Computed properties of Mn3MoS8 (R-3m)

Mn3MoS8 was built from TaS2 (R-3m) by replacing Ta by Mn, then replacing 25% of the Mn by Mo in an ordered pattern.

Our DFT code relaxed the cell in r2SCAN+rVV10, with our DFT code's soft PAW datasets, plane waves to 500 eV, Gaussian smearing of 0.1 eV. That geometry also served for the hybrid HSE06 (our DFT code) and TM (VASP).

Computing times, on virtual CPUs of a shared AMD EPYC server
Method | k-points | One run
r2SCAN+rVV10 (our DFT code) | 6×6×6 | 58 s on 2 CPUs
TM (VASP) | 6×6×6 | not given
HSE06 (our DFT code) | 6×6×6 | 57 s on 16 CPUs
PBEsol+DMFT (w2dynamics) | 6×6×6 | not given
One run is the wall time to compute the 12-atom cell from scratch, at fixed geometry with those k-points, plus any analysis of its bands, orbitals and charges, which differs between methods. DMFT's k-points and times are for primitive cells, which can have fewer atoms, and one run covers its bands and all the iterations of its loop.

A machine-learned potential finds that this structure, once disturbed, distorts and gains at least 30 meV per atom. r2SCAN+rVV10 tends to overstate a metal's moments. The formation energy's elemental references include antiferromagnetic fcc Mn and the S8 molecule. HSE06 tends to make a metal's bands too wide and its moments too large, so a GGA is often nearer to measurement. TM is Tao and Mo's meta-GGA, which comes from an expansion of the density matrix. The density of states is a broadened average over interpolated bands, and can be 20% or more from the value at the Fermi level itself. Bulk Mn3MoS8 was computed with parallel spins. At its relaxed geometry under rVV10, the lower of two antiparallel starts ends within 15 meV per magnetic atom, so the true order is left open. That test may not hold for r2SCAN+rVV10, which finds much larger moments.

{"space_group": "R-3m (No. 166, hexagonal axes)", "abc_angstrom": [6.793, 6.793, 17.151], "angles": [90, 90, 120], "sites": [["S", "6c", 0, 0, 0.257], ["S", "18h", 0.1711, 0.3421, 0.0784], ["Mo", "3a", 0, 0, 0], ["Mn", "9e", 0, 0.5, 0]]}

Property | r2SCAN+rVV10 | HSE06 | TM
Formation energy (eV/atom) | −0.816 | n/a | n/a
Spin moment per atom (μB) | 0.92 | 0.92 | 0.83
Volume per atom (Å³) | 19.04 | n/a | n/a
Density of states within 0.4 eV of E_F (states/eV per atom) | 0.30 | 0.21 | 0.48

It has no band gap in r2SCAN+rVV10, and the states at the Fermi level are mainly S p and Mo d. It has none in HSE06 either. Dynamical mean-field theory (PBEsol+DMFT in w2dynamics; U = 6 eV and J = 0.76 eV on Mn d; U = 3.2 eV and J = 0.53 eV on Mo d; a static U of 3 eV on S p) describes the paramagnet at 600 K. Such results depend on U and J, and some true Mott insulators stay metals. The paramagnet is a metal whose carriers scatter strongly off the large moments of Mn, so no mass enhancement is given. It has unscreened d moments of up to 3.0 μB.

At 0 K, r2SCAN+rVV10 finds no imaginary vibration at the zone centre, though rVV10 in our DFT code finds it unstable, with imaginary vibration at the zone centre (down to 164i cm⁻¹).